Relaxed structures: B3N2As

The amount of O in B3N2As was varied, by putting it in place of one N atom (site 2 of 2) in cells of 48 and 12 atoms. In each cell the atoms and the lattice relaxed.

B3N2As (R32), relaxed in r2SCAN+D3(BJ) (our DFT code):
{"group": "R32", "cell": {"a": 4.412, "c": 28.308}, "sites": [["As", "6c", 0, 0, 0.3809], ["B", "9d", 0, 0.6766, 0], ["B", "9e", 0, 0.6667, 0.5], ["N", "3a", 0, 0, 0], ["N", "9e", 0, 0.3335, 0.5]]}

B3N2As (R32), relaxed in r2SCAN+D4+SOC (our DFT code):
{"group": "R32", "cell": {"a": 4.413, "c": 28.404}, "sites": [["As", "6c", 0, 0, 0.3807], ["B", "9d", 0, 0.6767, 0], ["B", "9e", 0, 0.6667, 0.5], ["N", "3a", 0, 0, 0], ["N", "9e", 0, 0.3335, 0.5]]}

B3N2As (R32), relaxed in HSE06+D3(BJ) (VASP):
{"group": "R32", "cell": {"a": 4.393, "c": 27.764}, "sites": [["As", "6c", 0, 0, 0.3819], ["B", "9d", 0, 0.6756, 0], ["B", "9e", 0, 0.6667, 0.5], ["N", "3a", 0, 0, 0], ["N", "9e", 0, 0.3335, 0.5]]}

B3N2As (R32), relaxed in LDA (CP2K):
{"group": "R32", "cell": {"a": 4.39, "c": 27.741}, "sites": [["As", "6c", 0, 0, 0.3814], ["B", "9d", 0, 0.6753, 0], ["B", "9e", 0, 0.6667, 0.5], ["N", "3a", 0, 0, 0], ["N", "9e", 0, 0.3334, 0.5]]}

O substituting for N (site 2 of 2) in B3N2As (R32), 6.25% O, relaxed in r2SCAN+D3(BJ) (our DFT code):
{"group": "R32", "cell": {"a": 8.797, "c": 28.373}, "sites": [["As", "6c", 0, 0, 0.3818], ["As", "18f", 0.0031, 0.4979, 0.6186], ["B", "9d", 0, 0.1659, 0], ["B", "9d", 0, 0.6688, 0], ["B", "9e", 0, 0.1666, 0.5], ["B", "9e", 0, 0.6667, 0.5], ["B", "18f", 0, 0.1667, 0.8333], ["B", "18f", 0.0091, 0.1719, 0.3333], ["N", "9d", 0, 0.5066, 0], ["N", "9e", 0, 0.3333, 0.5], ["N", "9e", 0, 0.8332, 0.5], ["N", "18f", 0.0001, 0.8334, 0.1667], ["O", "3a", 0, 0, 0]]}

O substituting for N (site 2 of 2) in B3N2As (R32), 6.25% O, relaxed in rVV10 (our DFT code):
{"group": "R32", "cell": {"a": 8.865, "c": 28.242}, "sites": [["As", "6c", 0, 0, 0.3827], ["As", "18f", 0.0029, 0.4975, 0.6174], ["B", "9d", 0, 0.1662, 0], ["B", "9d", 0, 0.6689, 0], ["B", "9e", 0, 0.1666, 0.5], ["B", "9e", 0, 0.6667, 0.5], ["B", "18f", 0, 0.1667, 0.1667], ["B", "18f", 0.0095, 0.1725, 0.3333], ["N", "9d", 0, 0.507, 0], ["N", "9e", 0, 0.3333, 0.5], ["N", "9e", 0, 0.8332, 0.5], ["N", "18f", 0.0001, 0.8334, 0.1668], ["O", "3a", 0, 0, 0]]}

O substituting for N (site 2 of 2) in B3N2As (R32), 6.25% O, relaxed in r2SCAN+D4+SOC (our DFT code):
{"group": "R32", "cell": {"a": 8.798, "c": 28.508}, "sites": [["As", "6c", 0, 0, 0.3821], ["As", "18f", 0.0029, 0.4969, 0.6189], ["B", "9d", 0, 0.1658, 0], ["B", "9d", 0, 0.6699, 0], ["B", "9e", 0, 0.1666, 0.5], ["B", "9e", 0, 0.6667, 0.5], ["B", "18f", 0, 0.1667, 0.8333], ["B", "18f", 0.0104, 0.1715, 0.3333], ["N", "9d", 0, 0.5079, 0], ["N", "9e", 0, 0.3333, 0.5], ["N", "9e", 0, 0.8332, 0.5], ["N", "18f", 0.0001, 0.8334, 0.1668], ["O", "3a", 0, 0, 0]]}

O substituting for N (site 2 of 2) in B3N2As (R32), 6.25% O, relaxed in HSE06+D3(BJ) (our DFT code):
{"group": "R32", "cell": {"a": 8.755, "c": 27.948}, "sites": [["As", "6c", 0, 0, 0.3827], ["As", "18f", 0.0031, 0.4976, 0.6178], ["B", "9d", 0, 0.166, 0], ["B", "9d", 0, 0.6695, 0], ["B", "9e", 0, 0.1666, 0.5], ["B", "9e", 0, 0.6667, 0.5], ["B", "18f", 0, 0.1667, 0.8332], ["B", "18f", 0.0088, 0.1713, 0.3333], ["N", "9d", 0, 0.5069, 0], ["N", "9e", 0, 0.3333, 0.5], ["N", "9e", 0, 0.8332, 0.5], ["N", "18f", 0.0001, 0.8334, 0.1668], ["O", "3a", 0, 0, 0]]}

O substituting for N (site 2 of 2) in B3N2As (R32), 6.25% O, relaxed in LDA (CP2K):
{"group": "R32", "cell": {"a": 8.753, "c": 27.79}, "sites": [["As", "6c", 0, 0, 0.3827], ["As", "18f", 0.0027, 0.4971, 0.618], ["B", "9d", 0, 0.1666, 0], ["B", "9d", 0, 0.6703, 0], ["B", "9e", 0, 0.1666, 0.5], ["B", "9e", 0, 0.6667, 0.5], ["B", "18f", 0, 0.1667, 0.8333], ["B", "18f", 0.0092, 0.1713, 0.3334], ["N", "9d", 0, 0.5076, 0], ["N", "9e", 0, 0.3333, 0.5], ["N", "9e", 0, 0.8332, 0.5], ["N", "18f", 0.0001, 0.8334, 0.1667], ["O", "3a", 0, 0, 0]]}

O substituting for N (site 2 of 2) in B3N2As (R32), 25% O, relaxed in r2SCAN+D3(BJ) (our DFT code):
{"group": "R3", "cell": {"a": 4.315, "c": 29.137}, "sites": [["As", "3a", 0, 0, 0.3828], ["As", "3a", 0, 0, 0.6153], ["B", "9b", 0, 0.6667, 0.5], ["B", "9b", 0.0251, 0.7397, 0.6729], ["N", "9b", 0.0002, 0.3333, 0.8334], ["O", "3a", 0, 0, 0.009]]}

O substituting for N (site 2 of 2) in B3N2As (R32), 25% O, relaxed in rVV10 (our DFT code):
{"group": "R3", "cell": {"a": 4.342, "c": 29.042}, "sites": [["As", "3a", 0, 0, 0.3839], ["As", "3a", 0, 0, 0.6137], ["B", "9b", 0, 0.6667, 0.4998], ["B", "9b", 0.0289, 0.7493, 0.6733], ["N", "9b", 0.0001, 0.3334, 0.8331], ["O", "3a", 0, 0, 0.0097]]}

O substituting for N (site 2 of 2) in B3N2As (R32), 25% O, relaxed in r2SCAN+D4+SOC (our DFT code):
{"group": "R3", "cell": {"a": 4.322, "c": 29.252}, "sites": [["As", "3a", 0, 0, 0.3852], ["As", "3a", 0, 0, 0.6183], ["B", "9b", 0.0001, 0.6667, 0.1678], ["B", "9b", 0.0662, 0.6888, 0.9951], ["N", "9b", 0, 0.3335, 0.5011], ["O", "3a", 0, 0, 0.9926]]}

O substituting for N (site 2 of 2) in B3N2As (R32), 25% O, relaxed in HSE06+D3(BJ) (VASP):
{"group": "R3", "cell": {"a": 4.306, "c": 28.535}, "sites": [["As", "3a", 0, 0, 0.385], ["As", "3a", 0, 0, 0.616], ["B", "9b", 0.0001, 0.6667, 0.1666], ["B", "9b", 0.0625, 0.6873, 0.994], ["N", "9b", 0, 0.3335, 0.4999], ["O", "3a", 0, 0, 0.9915]]}

O substituting for N (site 2 of 2) in B3N2As (R32), 25% O, relaxed in LDA (CP2K):
{"group": "R3", "cell": {"a": 4.292, "c": 28.487}, "sites": [["As", "3a", 0, 0, 0.3821], ["As", "3a", 0, 0, 0.6127], ["B", "9b", 0, 0.6668, 0.499], ["B", "9b", 0.0278, 0.7456, 0.6718], ["N", "9b", 0.0002, 0.3334, 0.8323], ["O", "3a", 0, 0, 0.008]]}
